Relaxed structures: CoPt

In CoPt, every Pt atom was replaced by Ni, Rh, Pd or Ag. Each began in the structure of CoPt, and the atoms and the lattice relaxed within its symmetry.

CoNi (P4/nmm), spin-polarized, relaxed in PBEsol (VASP):
{"group": "P4/nmm", "origin": 2, "cell": {"a": 2.444, "c": 6.942}, "sites": [["Co", "2c", 0.25, 0.25, 0.876], ["Ni", "2c", 0.25, 0.25, 0.3731]]}

CoNi (P4/nmm), spin-polarized, relaxed in LDA (our DFT code):
{"group": "P4/nmm", "origin": 2, "cell": {"a": 2.419, "c": 6.863}, "sites": [["Co", "2c", 0.25, 0.25, 0.8759], ["Ni", "2c", 0.25, 0.25, 0.3732]]}

CoRh (P4/nmm), spin-polarized, relaxed in PBEsol (VASP):
{"group": "P4/nmm", "origin": 2, "cell": {"a": 2.614, "c": 7.045}, "sites": [["Co", "2c", 0.25, 0.25, 0.8895], ["Rh", "2c", 0.25, 0.25, 0.3635]]}

CoRh (P4/nmm), spin-polarized, relaxed in LDA (our DFT code):
{"group": "P4/nmm", "origin": 2, "cell": {"a": 2.59, "c": 6.975}, "sites": [["Co", "2c", 0.25, 0.25, 0.8901], ["Rh", "2c", 0.25, 0.25, 0.3625]]}

CoPd (P4/nmm), spin-polarized, relaxed in PBEsol (VASP) (doubtful):
{"group": "P4/nmm", "origin": 2, "cell": {"a": 2.644, "c": 7.206}, "sites": [["Co", "2c", 0.25, 0.25, 0.8952], ["Pd", "2c", 0.25, 0.25, 0.3564]]}

CoPd (P4/nmm), spin-polarized, relaxed in LDA (our DFT code) (doubtful):
{"group": "P4/nmm", "origin": 2, "cell": {"a": 2.618, "c": 7.141}, "sites": [["Co", "2c", 0.25, 0.25, 0.8957], ["Pd", "2c", 0.25, 0.25, 0.3562]]}

CoPd (P4/nmm), spin-polarized, relaxed in r2SCAN (our DFT code) (doubtful):
{"group": "P4/nmm", "origin": 2, "cell": {"a": 2.74, "c": 6.941}, "sites": [["Co", "2c", 0.25, 0.25, 0.9018], ["Pd", "2c", 0.25, 0.25, 0.3527]]}

CoAg (P4/nmm), spin-polarized, relaxed in LDA (our DFT code):
{"group": "P4/nmm", "origin": 2, "cell": {"a": 2.687, "c": 7.266}, "sites": [["Ag", "2c", 0.25, 0.25, 0.3528], ["Co", "2c", 0.25, 0.25, 0.9103]]}

CoAg (P4/nmm), spin-polarized, relaxed in r2SCAN (our DFT code) (doubtful: it relaxed to a cell whose proportions differ from the given one's by over 8%):
{"group": "P4/nmm", "origin": 2, "cell": {"a": 2.849, "c": 7.031}, "sites": [["Ag", "2c", 0.25, 0.25, 0.3511], ["Co", "2c", 0.25, 0.25, 0.9169]]}

CoAg (P4/nmm), held on the lattice of CoPt, spin-polarized, relaxed in PBEsol (VASP):
{"group": "P4/nmm", "origin": 2, "cell": {"a": 2.672, "c": 7.214}, "sites": [["Ag", "2c", 0.25, 0.25, 0.3537], ["Co", "2c", 0.25, 0.25, 0.9085]]}

CoAg (P4/nmm), held on the lattice of CoPt, spin-polarized, relaxed in LDA (our DFT code):
{"group": "P4/nmm", "origin": 2, "cell": {"a": 2.651, "c": 7.152}, "sites": [["Ag", "2c", 0.25, 0.25, 0.3536], ["Co", "2c", 0.25, 0.25, 0.9084]]}

CoAg (P4/nmm), held on the lattice of CoPt, spin-polarized, relaxed in r2SCAN (our DFT code):
{"group": "P4/nmm", "origin": 2, "cell": {"a": 2.73, "c": 7.085}, "sites": [["Ag", "2c", 0.25, 0.25, 0.3533], ["Co", "2c", 0.25, 0.25, 0.9121]]}
